Relaxed structures: Cu3In2AlO6

One point defect at a time was put into Cu3In2AlO6: O vacancy (next to 2 Al, 1 Cu and 1 In); O vacancy (next to 1 Al and 1 Cu); Al-on-Cu antisite (4-fold site). The perfect cell has 36 atoms. Its lattice was held, and the atoms relaxed.

A neutral O vacancy (next to 2 Al, 1 Cu and 1 In) in Cu3In2AlO6 (C2/m), 36-atom cell, relaxed in PBEsol:
35
Lattice="5.7754 4.7051 -0.0557 -5.7754 4.7051 0.0557 -4.4722 0 8.2523" pbc="T T T"
Cu 0.04 7.842 0.08
O -1.75 1.52 0.29
O -1.75 4.754 0.29
O -1.765 7.842 0.3
In 3.067 4.706 1.413
In -2.708 6.273 1.469
In -2.029 3.137 1.74
O 2.213 3.137 2.644
O -3.457 4.681 2.711
O 2.318 6.297 2.656
Cu 0.283 3.137 2.887
Cu -5.311 4.644 3.015
Cu 0.465 6.334 2.959
O -1.389 6.32 3.235
O -7.164 4.659 3.291
Al -2.246 7.842 4.114
Al -2.373 1.383 4.196
Al -2.373 4.891 4.196
O -3.037 3.137 4.913
O 2.613 4.632 5.003
Cu 0.772 4.665 5.146
O -3.163 6.346 5.059
Cu -4.9 3.137 5.202
Cu -5.003 6.314 5.201
O -1.035 4.745 5.503
O -6.731 3.137 5.603
O -6.811 6.234 5.559
In -1.768 3.137 6.738
In -1.822 6.325 6.842
In -7.598 4.653 6.897
O -2.692 1.59 7.905
O -2.692 4.684 7.905
O -2.655 7.842 8.049
Cu -4.457 1.499 8.212
Cu -4.457 4.774 8.212

A neutral O vacancy (next to 1 Al and 1 Cu) in Cu3In2AlO6 (C2/m), 36-atom cell, relaxed in PBEsol:
35
Lattice="5.7754 4.7051 -0.0557 -5.7754 4.7051 0.0557 -4.4722 0 8.2523" pbc="T T T"
Cu -0.087 4.621 0.022
Cu -0.087 7.926 0.022
Cu -0.03 1.568 0.053
O -1.82 1.568 0.307
O -1.856 4.579 0.392
O -1.856 7.968 0.392
In 2.814 4.835 1.507
In -2.588 6.273 1.476
In -2.962 3.007 1.562
O 2.286 3.104 2.68
O -3.49 4.738 2.736
Cu 0.678 6.273 2.717
Cu 0.446 3.056 2.957
Cu -5.33 4.786 3.013
O -1.393 3.055 3.205
O -1.237 6.273 3.182
O -7.169 4.786 3.261
Al -2.172 4.705 4.096
Al -2.172 7.842 4.096
Al -2.049 1.568 4.236
O 2.716 4.776 4.945
O -3.059 3.066 5.001
O -3.027 6.273 4.986
Cu -4.891 3.076 5.214
Cu 0.885 4.765 5.159
Cu -4.841 6.273 5.306
O -0.935 4.679 5.524
O -6.711 3.163 5.58
O -6.646 6.273 5.715
In -1.814 3.153 6.824
In -1.767 6.273 6.759
In -7.59 4.689 6.88
O -2.801 4.721 7.865
O -2.801 7.826 7.865
O -2.711 1.568 7.982

A neutral Al-on-Cu antisite (4-fold site) in Cu3In2AlO6 (C2/m), 36-atom cell, relaxed in PBEsol:
36
Lattice="5.7754 4.7051 -0.0557 -5.7754 4.7051 0.0557 -4.4722 0 8.2523" pbc="T T T"
Cu 0.005 7.842 0.05
O -1.775 1.562 0.29
O -1.775 4.712 0.29
O -1.766 7.842 0.324
In 3.098 4.708 1.42
In -2.624 3.137 1.477
In -2.678 6.271 1.476
O 2.253 3.137 2.65
O -3.483 4.694 2.706
O 2.292 6.285 2.65
Cu 0.448 3.137 2.999
Cu 0.466 6.339 3.026
Cu -5.31 4.639 3.082
O -1.379 6.289 3.223
O -1.365 3.137 3.263
O -7.154 4.689 3.279
Al -2.211 1.544 4.118
Al -2.211 4.73 4.118
Al -2.267 7.842 4.124
O 2.676 4.703 4.96
O -3.1 6.275 5.016
Al -4.942 3.137 5.141
O -3.122 3.137 5.063
Cu 0.848 4.8 5.202
Cu -4.927 6.178 5.257
O -0.973 4.724 5.548
O -6.733 3.137 5.627
O -6.748 6.255 5.603
In -1.752 3.137 6.776
In -7.621 4.708 6.848
In -1.845 6.27 6.792
O -2.698 1.591 7.947
O -2.698 4.682 7.947
O -2.706 7.842 7.979
Cu -4.481 1.592 8.198
Cu -4.481 4.682 8.198
